Tetragonal Rh5Zn4Al from first principles

This crystal was built from Pd5Zn4Al (P4/mmm) by replacing Pd by Rh.

Method
The geometry is from r2SCAN (our DFT code, 500 eV cutoff) under symmetry constraints. Single-point runs followed with the hybrid HSE06 (our DFT code) and the hybrid HSE12+SOC (our DFT code). Values from PBEsol (our DFT code) follow a separate relaxation.

Computing times, on virtual CPUs of a shared AMD EPYC server
Method | k-points | One run
r2SCAN (our DFT code) | 11×11×2 | 64 s on 1 CPU
r2SCAN (VASP) | 11×11×2 | not given
PBEsol (our DFT code) | 11×11×2 | 34 s on 1 CPU
SCAN+rVV10 (VASP) | 11×11×2 | not given
r2SCAN+SOC (our DFT code) | 11×11×2 | 70 s on 2 CPUs
HSE06 (our DFT code) | 10×10×2 | 56 s on 4 CPUs
HSE12+SOC (our DFT code) | 10×10×2 | 1.9 min on 16 CPUs
One run is the wall time to compute the 10-atom cell from scratch, at fixed geometry with those k-points, plus any analysis of its bands, orbitals and charges, which differs between methods.

HSE06 tends to make a metal's bands too wide and its moments too large, so a GGA is often nearer to measurement. HSE12+SOC tends to make a metal's bands too wide and its moments too large, so a GGA is often nearer to measurement. HSE12 is a refit of the screened hybrid HSE06, with more exact exchange. The density of states is a broadened average over interpolated bands, and can be 20% or more from the value at the Fermi level itself.

Structure
The crystal is tetragonal (P4/mmm). Its primitive cell in fractional coordinates:
a, b, c = 2.98, 2.98, 14.932 Å; α, β, γ = 90°, 90°, 90°
Al 0.5 0.5 0.5
Zn 0.5 0.5 0.1002
Zn 0.5 0.5 0.8998
Zn 0.5 0.5 0.299
Zn 0.5 0.5 0.701
Rh 0 0 0
Rh 0 0 0.2007
Rh 0 0 0.7993
Rh 0 0 0.4026
Rh 0 0 0.5974

Properties
Formation energy (eV/atom): r2SCAN gives −0.606, PBEsol gives −0.540
Volume per atom (Å³): r2SCAN gives 13.26, PBEsol gives 13.12
Bulk modulus (GPa): PBEsol gives 203
Density of states at E_F (states/eV per atom): r2SCAN gives 0.45, HSE06 gives 0.30, PBEsol gives 0.55, HSE12+SOC gives 0.28
Shear modulus (GPa): PBEsol gives 93
Debye temperature from elasticity (K): PBEsol gives 426
Highest phonon at Γ (cm⁻¹): PBEsol gives 342

It has no band gap in r2SCAN, and the states at the Fermi level are mainly Rh d. It has none in HSE06 or HSE12+SOC either.

Stability
At 0 K, PBEsol finds no imaginary vibration at the zone centre.